Relaxed structures: SiS2

A uniaxial stress strained SiS2 along [110]. Positive strain is tensile. The atoms and the rest of the lattice relaxed, so that the only stress is the imposed one.

SiS2 (I-42d), relaxed in HSE12s (VASP):
{"group": "I-42d", "cell": {"a": 5.556, "c": 8.653}, "sites": [["S", "8d", 0.2144, 0.75, 0.125], ["Si", "4a", 0, 0, 0]]}

SiS2 (I-42d), relaxed in AM05 (SIESTA):
{"group": "I-42d", "cell": {"a": 5.533, "c": 8.718}, "sites": [["S", "8d", 0.2253, 0.75, 0.125], ["Si", "4a", 0, 0, 0]]}

SiS2 (I-42d), +0.75% uniaxial strain along [110], relaxed in r2SCAN (VASP):
{"group": "Fdd2", "cell": {"a": 7.849, "b": 7.899, "c": 8.656}, "sites": [["S", "16b", 0.0162, 0.2329, 0.3749], ["Si", "8a", 0, 0, 0.2502]]}

SiS2 (I-42d), +0.75% uniaxial strain along [110], relaxed in PBEsol (Quantum ESPRESSO):
{"group": "Fdd2", "cell": {"a": 7.785, "b": 7.835, "c": 8.566}, "sites": [["S", "16b", 0.0125, 0.2366, 0.3749], ["Si", "8a", 0, 0, 0.2502]]}

SiS2 (I-42d), +0.75% uniaxial strain along [110], relaxed in HSE12s (VASP):
{"group": "Fdd2", "cell": {"a": 7.867, "b": 7.92, "c": 8.612}, "sites": [["S", "16b", 0.018, 0.231, 0.3749], ["Si", "8a", 0, 0, 0.2502]]}

SiS2 (I-42d), +0.75% uniaxial strain along [110], relaxed in AM05 (SIESTA):
{"group": "Fdd2", "cell": {"a": 7.834, "b": 7.883, "c": 8.677}, "sites": [["S", "16b", 0.0126, 0.2366, 0.3749], ["Si", "8a", 0, 0, 0.2502]]}

SiS2 (I-42d), +1.5% uniaxial strain along [110], relaxed in r2SCAN (VASP):
{"group": "Fdd2", "cell": {"a": 7.857, "b": 7.958, "c": 8.618}, "sites": [["S", "16b", 0.0164, 0.2318, 0.3748], ["Si", "8a", 0, 0, 0.2505]]}

SiS2 (I-42d), +1.5% uniaxial strain along [110], relaxed in PBEsol (Quantum ESPRESSO):
{"group": "Fdd2", "cell": {"a": 7.794, "b": 7.893, "c": 8.526}, "sites": [["S", "16b", 0.0127, 0.2355, 0.3748], ["Si", "8a", 0, 0, 0.2505]]}

SiS2 (I-42d), +1.5% uniaxial strain along [110], relaxed in HSE12s (VASP):
{"group": "Fdd2", "cell": {"a": 7.873, "b": 7.979, "c": 8.576}, "sites": [["S", "16b", 0.0182, 0.23, 0.3748], ["Si", "8a", 0, 0, 0.2505]]}

SiS2 (I-42d), +1.5% uniaxial strain along [110], relaxed in AM05 (SIESTA):
{"group": "Fdd2", "cell": {"a": 7.844, "b": 7.942, "c": 8.639}, "sites": [["S", "16b", 0.0128, 0.2355, 0.3748], ["Si", "8a", 0, 0, 0.2505]]}

SiS2 (I-42d), +2.25% uniaxial strain along [110], relaxed in r2SCAN (VASP):
{"group": "Fdd2", "cell": {"a": 7.864, "b": 8.017, "c": 8.581}, "sites": [["S", "16b", 0.0166, 0.2308, 0.3746], ["Si", "8a", 0, 0, 0.2507]]}

SiS2 (I-42d), +2.25% uniaxial strain along [110], relaxed in PBEsol (Quantum ESPRESSO):
{"group": "Fdd2", "cell": {"a": 7.801, "b": 7.952, "c": 8.487}, "sites": [["S", "16b", 0.0128, 0.2344, 0.3746], ["Si", "8a", 0, 0, 0.2508]]}

SiS2 (I-42d), +2.25% uniaxial strain along [110], relaxed in HSE12s (VASP):
{"group": "Fdd2", "cell": {"a": 7.877, "b": 8.038, "c": 8.544}, "sites": [["S", "16b", 0.0183, 0.2289, 0.3746], ["Si", "8a", 0, 0, 0.2507]]}

SiS2 (I-42d), +2.25% uniaxial strain along [110], relaxed in AM05 (SIESTA):
{"group": "Fdd2", "cell": {"a": 7.853, "b": 8.0, "c": 8.601}, "sites": [["S", "16b", 0.013, 0.2344, 0.3746], ["Si", "8a", 0, 0, 0.2507]]}

SiS2 (I-42d), +2.25% uniaxial strain along [110], other dimensions held, relaxed in r2SCAN (VASP):
{"group": "Fdd2", "cell": {"a": 7.841, "b": 8.017, "c": 8.694}, "sites": [["S", "16b", 0.0168, 0.2302, 0.3746], ["Si", "8a", 0, 0, 0.2508]]}

SiS2 (I-42d), +2.25% uniaxial strain along [110], other dimensions held, relaxed in PBEsol (Quantum ESPRESSO):
{"group": "Fdd2", "cell": {"a": 7.777, "b": 7.952, "c": 8.606}, "sites": [["S", "16b", 0.013, 0.2337, 0.3746], ["Si", "8a", 0, 0, 0.2508]]}

SiS2 (I-42d), +2.25% uniaxial strain along [110], other dimensions held, relaxed in HSE12s (VASP):
{"group": "Fdd2", "cell": {"a": 7.861, "b": 8.038, "c": 8.647}, "sites": [["S", "16b", 0.0186, 0.2283, 0.3746], ["Si", "8a", 0, 0, 0.2508]]}

SiS2 (I-42d), +2.25% uniaxial strain along [110], other dimensions held, relaxed in AM05 (SIESTA):
{"group": "Fdd2", "cell": {"a": 7.824, "b": 8.0, "c": 8.717}, "sites": [["S", "16b", 0.013, 0.2337, 0.3746], ["Si", "8a", 0, 0, 0.2508]]}
